Relaxed structures: GdCuCd

Films of GdCuCd with (10-10) faces were cut to different thicknesses. Each has the bulk's composition, and bare surfaces. The in-plane lattice was held at the bulk's, and all atoms relaxed.

GdCuCd (P-62m), spin-polarized, relaxed in PBEsol:
{"group": "P-62m", "cell": {"a": 7.375, "c": 3.9}, "sites": [["Cd", "3g", 0, 0.2491, 0.5], ["Cu", "1a", 0, 0, 0], ["Cu", "2d", "1/3", "2/3", 0.5], ["Gd", "3f", 0, 0.5876, 0]]}

GdCuCd (P-62m), spin-polarized, relaxed in r2SCAN:
{"group": "P-62m", "cell": {"a": 7.449, "c": 3.958}, "sites": [["Cd", "3g", 0, 0.2488, 0.5], ["Cu", "1a", 0, 0, 0], ["Cu", "2d", "1/3", "2/3", 0.5], ["Gd", "3f", 0, 0.59, 0]]}

The (10-10) surface of GdCuCd (P-62m), 6.4 Å film, spin-polarized, relaxed in PBEsol:
9
Lattice="7.3747 0 0 0 3.8997 0 0 0 18.268" pbc="T T F"
Gd 2.114 0 6.657
Cu 7.351 1.95 7.118
Cd 4.679 1.95 7.45
Cu 3.683 0 9.134
Gd 6.716 0 9.134
Cd 1.875 1.95 9.134
Cd 4.679 1.95 10.818
Cu 7.351 1.95 11.15
Gd 2.114 0 11.611

The (10-10) surface of GdCuCd (P-62m), 6.4 Å film, spin-polarized, relaxed in r2SCAN:
9
Lattice="7.4495 0 0 0 3.9575 0 0 0 18.268" pbc="T T F"
Gd 2.153 0 6.647
Cu 7.433 1.979 7.102
Cd 4.72 1.979 7.427
Cu 3.73 0 9.134
Gd 6.743 0 9.134
Cd 1.888 1.979 9.134
Cd 4.72 1.979 10.841
Cu 7.433 1.979 11.166
Gd 2.153 0 11.621

The (10-10) surface of GdCuCd (P-62m), 12.8 Å film, spin-polarized, relaxed in PBEsol:
18
Lattice="7.3747 0 0 0 3.8997 0 0 0 24.6548" pbc="T T F"
Gd 2.139 0 6.658
Cu 7.368 1.95 7.12
Cd 4.689 1.95 7.427
Cu 3.684 0 9.092
Gd 6.718 0 9.125
Cd 1.854 1.95 9.2
Cd 4.598 1.95 10.722
Cu 7.352 1.95 11.264
Gd 2.158 0 11.759
Gd 5.846 0 12.896
Cu 3.665 1.95 13.391
Cd 0.91 1.95 13.933
Gd 3.031 0 15.53
Cd 5.541 1.95 15.455
Cu 7.372 0 15.563
Cd 1.002 1.95 17.228
Cu 3.681 1.95 17.535
Gd 5.827 0 17.996

The (10-10) surface of GdCuCd (P-62m), 12.8 Å film, spin-polarized, relaxed in r2SCAN:
18
Lattice="7.4495 0 0 0 3.9575 0 0 0 24.6548" pbc="T T F"
Gd 2.155 0 6.608
Cu 0 1.979 7.068
Cd 4.722 1.979 7.419
Cu 3.726 0 9.072
Gd 6.764 0 9.096
Cd 1.874 1.979 9.16
Cd 4.653 1.979 10.724
Cu 7.428 1.979 11.26
Gd 2.199 0 11.731
Gd 5.924 0 12.924
Cu 3.704 1.979 13.395
Cd 0.928 1.979 13.931
Cd 5.599 1.979 15.494
Cu 0.001 0 15.583
Gd 3.039 0 15.558
Cd 0.998 1.979 17.236
Cu 3.725 1.979 17.587
Gd 5.88 0 18.047

The (10-10) surface of GdCuCd (P-62m), 19.2 Å film, spin-polarized, relaxed in PBEsol:
27
Lattice="7.3747 0 0 0 3.8997 0 0 0 31.0416" pbc="T T F"
Gd 2.128 0 6.663
Cu 7.36 1.95 7.128
Cd 4.679 1.95 7.449
Cu 3.686 0 9.102
Gd 6.721 0 9.133
Cd 1.856 1.95 9.196
Cd 4.611 1.95 10.727
Cu 7.364 1.95 11.27
Gd 2.165 0 11.766
Gd 5.855 0 12.9
Cu 3.681 1.95 13.396
Cd 0.918 1.95 13.93
Cu -0.001 0 15.521
Gd 3.041 0 15.521
Cd 5.535 1.95 15.521
Cd 0.918 1.95 17.111
Cu 3.681 1.95 17.645
Gd 5.855 0 18.141
Gd 2.165 0 19.276
Cu 7.364 1.95 19.772
Cd 4.611 1.95 20.314
Cd 1.856 1.95 21.845
Cu 3.686 0 21.939
Gd 6.721 0 21.909
Cd 4.679 1.95 23.593
Cu 7.36 1.95 23.913
Gd 2.128 0 24.379

The (10-10) surface of GdCuCd (P-62m), 19.2 Å film, spin-polarized, relaxed in r2SCAN:
27
Lattice="7.4495 0 0 0 3.9575 0 0 0 31.0416" pbc="T T F"
Gd 2.159 0 6.572
Cu -0.001 1.979 7.034
Cd 4.726 1.979 7.377
Cu 3.726 0 9.033
Gd 6.769 0 9.056
Cd 1.877 1.979 9.129
Cd 4.651 1.979 10.679
Cu 7.437 1.979 11.223
Gd 2.197 0 11.705
Gd 5.925 0 12.878
Cu 3.718 1.979 13.368
Cd 0.922 1.979 13.909
Gd 3.046 0 15.521
Cu 7.444 0 15.521
Cd 5.589 1.979 15.521
Cd 0.922 1.979 17.132
Cu 3.718 1.979 17.673
Gd 5.925 0 18.164
Gd 2.197 0 19.337
Cu 7.437 1.979 19.818
Cd 4.651 1.979 20.362
Cd 1.877 1.979 21.912
Cu 3.726 0 22.008
Gd 6.769 0 21.986
Cd 4.726 1.979 23.665
Cu -0.001 1.979 24.008
Gd 2.159 0 24.469
